Relaxed structures: HfCrSi

In HfCrSi, one Hf atom in 8 was replaced by V, Y or Ta. All runs used one cell of 24 atoms, in which the atoms and the lattice relaxed.

HfCrSi (Pnma), relaxed in r2SCAN+rVV10:
{"group": "Pnma", "cell": {"a": 6.676, "b": 3.419, "c": 7.818}, "sites": [["Cr", "4c", 0.1247, 0.75, 0.5598], ["Hf", "4c", 0.0443, 0.75, 0.1693], ["Si", "4c", 0.2411, 0.25, 0.3677]]}

HfCrSi (Pnma), relaxed in HSE06:
{"group": "Pnma", "cell": {"a": 6.703, "b": 3.411, "c": 7.851}, "sites": [["Cr", "4c", 0.1244, 0.25, 0.5606], ["Hf", "4c", 0.0475, 0.25, 0.1701], ["Si", "4c", 0.2423, 0.75, 0.3711]]}

V substituting for Hf in HfCrSi (Pnma), 1 in 8, relaxed in r2SCAN:
24
Lattice="0 -6.7786 0 6.6583 -3.3893 -0.015 -0.0176 3.3893 7.7966" pbc="T T T"
Cr 4.156 -5.931 0.434
Cr 4.14 -2.542 0.457
Si 1.725 -5.931 1.015
Si 1.708 -2.542 1.05
Hf 6.344 -7.629 1.302
Hf 6.344 -4.233 1.302
Hf 3.033 -4.249 2.593
Hf 3.033 -0.835 2.593
Si 5.04 -5.931 2.897
Si 5.044 -2.542 2.87
Cr 0.817 0.847 3.416
Cr 0.847 -2.542 3.46
Cr 5.814 -7.61 4.368
Cr 5.814 -4.253 4.368
Si 1.653 -4.309 4.945
Si 1.653 -0.775 4.945
V 3.624 -5.931 5.175
Hf 3.606 -2.542 5.215
Hf 0.32 -2.542 6.445
Hf 0.231 0.847 6.485
Si 4.883 -4.306 6.7
Si 4.883 -0.778 6.7
Cr 2.488 -4.268 7.322
Cr 2.488 -0.816 7.322

V substituting for Hf in HfCrSi (Pnma), 1 in 8, relaxed in PBEsol:
24
Lattice="0 -6.7489 0 6.6245 -3.3745 -0.016 -0.0188 3.3745 7.7509" pbc="T T T"
Cr 4.136 -5.905 0.427
Cr 4.114 -2.531 0.455
Si 1.723 -5.905 1.011
Si 1.7 -2.531 1.06
Hf 6.318 -7.597 1.288
Hf 6.318 -4.214 1.288
Hf 3.023 -4.232 2.583
Hf 3.023 -0.83 2.583
Si 5.022 -2.531 2.843
Si 5.017 -5.905 2.871
Cr 0.839 -2.531 3.445
Cr 0.811 0.844 3.392
Cr 5.792 -7.579 4.338
Cr 5.792 -4.232 4.338
Si 1.64 -4.292 4.924
Si 1.64 -0.77 4.924
V 3.587 -5.905 5.148
Hf 3.581 -2.531 5.18
Hf 0.312 -2.531 6.409
Hf 0.22 0.844 6.451
Si 4.853 -4.29 6.65
Si 4.853 -0.772 6.65
Cr 2.477 -4.262 7.28
Cr 2.477 -0.8 7.28

V substituting for Hf in HfCrSi (Pnma), 1 in 8, relaxed in r2SCAN+rVV10:
24
Lattice="0 -6.7569 0 6.6463 -3.3784 -0.0151 -0.0177 3.3784 7.7806" pbc="T T T"
Cr 4.149 -5.912 0.434
Cr 4.132 -2.534 0.458
Si 1.721 -5.912 1.013
Si 1.704 -2.534 1.048
Hf 6.332 -7.605 1.298
Hf 6.332 -4.22 1.298
Hf 3.027 -4.235 2.588
Hf 3.027 -0.832 2.588
Si 5.03 -5.912 2.89
Si 5.034 -2.534 2.864
Cr 0.816 0.845 3.408
Cr 0.846 -2.534 3.452
Cr 5.803 -7.585 4.36
Cr 5.803 -4.239 4.36
Si 1.651 -4.296 4.935
Si 1.651 -0.772 4.935
V 3.618 -5.912 5.162
Hf 3.6 -2.534 5.204
Hf 0.32 -2.534 6.432
Hf 0.23 0.845 6.473
Si 4.874 -4.293 6.687
Si 4.874 -0.775 6.687
Cr 2.483 -4.254 7.306
Cr 2.483 -0.814 7.306

V substituting for Hf in HfCrSi (Pnma), 1 in 8, relaxed in HSE06:
24
Lattice="0 -6.7449 0 6.6614 -3.3724 -0.0159 -0.0187 3.3724 7.8077" pbc="T T T"
Cr 4.147 -5.902 0.432
Cr 4.141 -2.529 0.462
Si 1.71 -5.902 1.008
Si 1.699 -2.529 1.02
Hf 6.324 -7.591 1.305
Hf 6.324 -4.213 1.305
Hf 3.015 -4.223 2.593
Hf 3.015 -0.836 2.593
Si 5.03 -5.902 2.912
Si 5.04 -2.529 2.9
Cr 0.811 0.843 3.427
Cr 0.842 -2.529 3.46
Cr 5.808 -7.555 4.38
Cr 5.808 -4.248 4.38
Si 1.667 -4.293 4.936
Si 1.667 -0.766 4.936
V 3.677 -5.902 5.156
Hf 3.625 -2.529 5.233
Hf 0.344 -2.529 6.454
Hf 0.251 0.843 6.493
Si 4.895 -4.292 6.729
Si 4.895 -0.766 6.729
Cr 2.49 -4.234 7.329
Cr 2.49 -0.825 7.329

Y substituting for Hf in HfCrSi (Pnma), 1 in 8, relaxed in r2SCAN:
24
Lattice="0 -6.9146 0 6.7295 -3.4573 0.0139 0.0163 3.4573 7.8812" pbc="T T T"
Cr 4.202 -6.05 0.496
Cr 4.214 -2.593 0.496
Si 1.755 -2.593 1.02
Si 1.739 -6.05 1.068
Hf 6.444 -7.778 1.347
Hf 6.444 -4.323 1.347
Hf 3.071 -4.31 2.592
Hf 3.071 -0.876 2.592
Si 5.13 -6.05 2.875
Si 5.106 -2.593 2.894
Cr 0.824 -2.593 3.463
Cr 0.82 0.864 3.486
Cr 5.929 -7.811 4.39
Cr 5.929 -4.29 4.39
Si 1.6 -4.285 4.978
Si 1.6 -0.901 4.978
Y 3.666 -6.05 5.282
Hf 3.679 -2.593 5.284
Hf 0.3 -2.593 6.573
Hf 0.329 0.864 6.551
Si 5.012 -4.29 6.883
Si 5.012 -0.896 6.883
Cr 2.537 -4.28 7.436
Cr 2.537 -0.906 7.436

Y substituting for Hf in HfCrSi (Pnma), 1 in 8, relaxed in PBEsol:
24
Lattice="0 -6.8814 0 6.6913 -3.4407 0.0163 0.0192 3.4407 7.827" pbc="T T T"
Cr 4.173 -6.021 0.49
Cr 4.187 -2.581 0.49
Si 1.749 -2.581 1.027
Si 1.733 -6.021 1.074
Hf 6.416 -7.741 1.335
Hf 6.416 -4.302 1.335
Hf 3.063 -4.29 2.581
Hf 3.063 -0.871 2.581
Si 5.103 -6.021 2.848
Si 5.079 -2.581 2.863
Cr 0.815 -2.581 3.446
Cr 0.808 0.86 3.468
Cr 5.901 -7.774 4.36
Cr 5.901 -4.269 4.36
Si 1.593 -4.267 4.958
Si 1.593 -0.894 4.958
Y 3.642 -6.021 5.242
Hf 3.65 -2.581 5.244
Hf 0.293 -2.581 6.532
Hf 0.32 0.86 6.512
Si 4.982 -4.271 6.821
Si 4.982 -0.89 6.821
Cr 2.53 -4.26 7.387
Cr 2.53 -0.901 7.387

Y substituting for Hf in HfCrSi (Pnma), 1 in 8, relaxed in r2SCAN+rVV10:
24
Lattice="0 -6.8908 0 6.7184 -3.4454 0.0135 0.0158 3.4454 7.8629" pbc="T T T"
Cr 4.196 -6.029 0.496
Cr 4.207 -2.584 0.497
Si 1.751 -2.584 1.019
Si 1.736 -6.029 1.064
Hf 6.434 -7.752 1.343
Hf 6.434 -4.307 1.343
Hf 3.066 -4.296 2.586
Hf 3.066 -0.872 2.586
Si 5.121 -6.029 2.868
Si 5.097 -2.584 2.888
Cr 0.824 -2.584 3.453
Cr 0.82 0.861 3.476
Cr 5.918 -7.783 4.382
Cr 5.918 -4.276 4.382
Si 1.598 -4.271 4.967
Si 1.598 -0.897 4.967
Y 3.659 -6.029 5.269
Hf 3.672 -2.584 5.271
Hf 0.327 0.861 6.536
Hf 0.298 -2.584 6.558
Si 5.004 -4.276 6.865
Si 5.004 -0.892 6.865
Cr 2.532 -4.267 7.416
Cr 2.532 -0.901 7.416

Y substituting for Hf in HfCrSi (Pnma), 1 in 8, relaxed in HSE06:
24
Lattice="0 -6.8653 0 6.747 -3.4327 0.0049 0.0058 3.4327 7.897" pbc="T T T"
Cr 4.21 -6.007 0.496
Cr 4.213 -2.574 0.496
Si 1.732 -6.007 1.034
Si 1.744 -2.574 0.997
Hf 6.437 -7.723 1.351
Hf 6.437 -4.291 1.351
Hf 3.054 -4.283 2.589
Hf 3.054 -0.866 2.589
Si 5.131 -6.007 2.908
Si 5.109 -2.574 2.93
Cr 0.825 -2.574 3.457
Cr 0.828 0.858 3.474
Cr 5.94 -7.75 4.405
Cr 5.94 -4.264 4.405
Si 1.609 -4.258 4.953
Si 1.609 -0.891 4.953
Y 3.686 -6.007 5.297
Hf 3.704 -2.574 5.296
Hf 0.313 -2.574 6.571
Hf 0.339 0.858 6.552
Si 5.023 -4.263 6.917
Si 5.023 -0.886 6.917
Cr 2.536 -4.257 7.441
Cr 2.536 -0.892 7.441

Ta substituting for Hf in HfCrSi (Pnma), 1 in 8, relaxed in r2SCAN:
24
Lattice="0 -6.8254 0 6.6667 -3.4127 -0.0078 -0.0091 3.4127 7.8126" pbc="T T T"
Cr 4.16 -5.972 0.449
Cr 4.159 -2.56 0.457
Si 1.729 -5.972 1.025
Si 1.721 -2.56 1.044
Hf 6.365 -7.681 1.316
Hf 6.365 -4.263 1.316
Hf 3.039 -4.272 2.591
Hf 3.039 -0.847 2.591
Si 5.052 -5.972 2.88
Si 5.059 -2.56 2.874
Cr 0.842 -2.56 3.446
Cr 0.832 0.853 3.433
Cr 5.816 -7.664 4.378
Cr 5.816 -4.281 4.378
Si 1.622 -4.29 4.944
Si 1.622 -0.829 4.944
Ta 3.628 -5.972 5.212
Hf 3.619 -2.56 5.228
Hf 0.302 -2.56 6.476
Hf 0.272 0.853 6.487
Si 4.922 -4.29 6.755
Si 4.922 -0.829 6.755
Cr 2.496 -4.286 7.337
Cr 2.496 -0.833 7.337

Ta substituting for Hf in HfCrSi (Pnma), 1 in 8, relaxed in PBEsol:
24
Lattice="0 -6.8004 0 6.6315 -3.4002 -0.0092 -0.0108 3.4002 7.7646" pbc="T T T"
Cr 4.136 -5.95 0.443
Cr 4.133 -2.55 0.452
Si 1.725 -5.95 1.025
Si 1.715 -2.55 1.049
Hf 6.34 -7.653 1.304
Hf 6.34 -4.247 1.304
Hf 3.029 -4.256 2.579
Hf 3.029 -0.844 2.579
Si 5.037 -2.55 2.846
Si 5.028 -5.95 2.851
Cr 0.834 -2.55 3.427
Cr 0.827 0.85 3.411
Cr 5.788 -7.635 4.348
Cr 5.788 -4.266 4.348
Si 1.607 -4.273 4.922
Si 1.607 -0.827 4.922
Ta 3.597 -5.95 5.179
Hf 3.591 -2.55 5.192
Hf 0.29 -2.55 6.439
Hf 0.26 0.85 6.449
Si 4.89 -4.274 6.704
Si 4.89 -0.827 6.704
Cr 2.484 -4.274 7.294
Cr 2.484 -0.826 7.294

Ta substituting for Hf in HfCrSi (Pnma), 1 in 8, relaxed in r2SCAN+rVV10:
24
Lattice="0 -6.8041 0 6.6546 -3.402 -0.0077 -0.009 3.402 7.7961" pbc="T T T"
Cr 4.153 -5.954 0.45
Cr 4.152 -2.552 0.458
Si 1.725 -5.954 1.023
Si 1.717 -2.552 1.042
Hf 6.354 -7.657 1.313
Hf 6.354 -4.25 1.313
Hf 3.034 -4.258 2.586
Hf 3.034 -0.845 2.586
Si 5.042 -5.954 2.874
Si 5.049 -2.552 2.868
Cr 0.841 -2.552 3.437
Cr 0.831 0.851 3.425
Cr 5.805 -7.64 4.37
Cr 5.805 -4.267 4.37
Si 1.619 -4.276 4.933
Si 1.619 -0.827 4.933
Ta 3.621 -5.954 5.201
Hf 3.612 -2.552 5.217
Hf 0.302 -2.552 6.463
Hf 0.272 0.851 6.473
Si 4.914 -4.276 6.741
Si 4.914 -0.827 6.741
Cr 2.491 -4.272 7.321
Cr 2.491 -0.831 7.321

Ta substituting for Hf in HfCrSi (Pnma), 1 in 8, relaxed in HSE06:
24
Lattice="0 -6.7928 0 6.6726 -3.3964 -0.007 -0.0082 3.3964 7.8284" pbc="T T T"
Cr 4.158 -5.944 0.452
Cr 4.161 -2.547 0.461
Si 1.717 -5.944 1.011
Si 1.713 -2.547 1.02
Hf 6.346 -7.643 1.32
Hf 6.346 -4.244 1.32
Hf 3.02 -4.249 2.594
Hf 3.02 -0.845 2.594
Si 5.047 -5.944 2.909
Si 5.052 -2.547 2.899
Cr 0.825 0.849 3.444
Cr 0.841 -2.547 3.451
Cr 5.821 -7.63 4.391
Cr 5.821 -4.258 4.391
Si 1.634 -4.269 4.935
Si 1.634 -0.825 4.935
Ta 3.662 -5.944 5.217
Hf 3.645 -2.547 5.243
Hf 0.328 -2.547 6.489
Hf 0.299 0.849 6.501
Si 4.939 -4.271 6.79
Si 4.939 -0.824 6.79
Cr 2.502 -4.258 7.35
Cr 2.502 -0.836 7.35
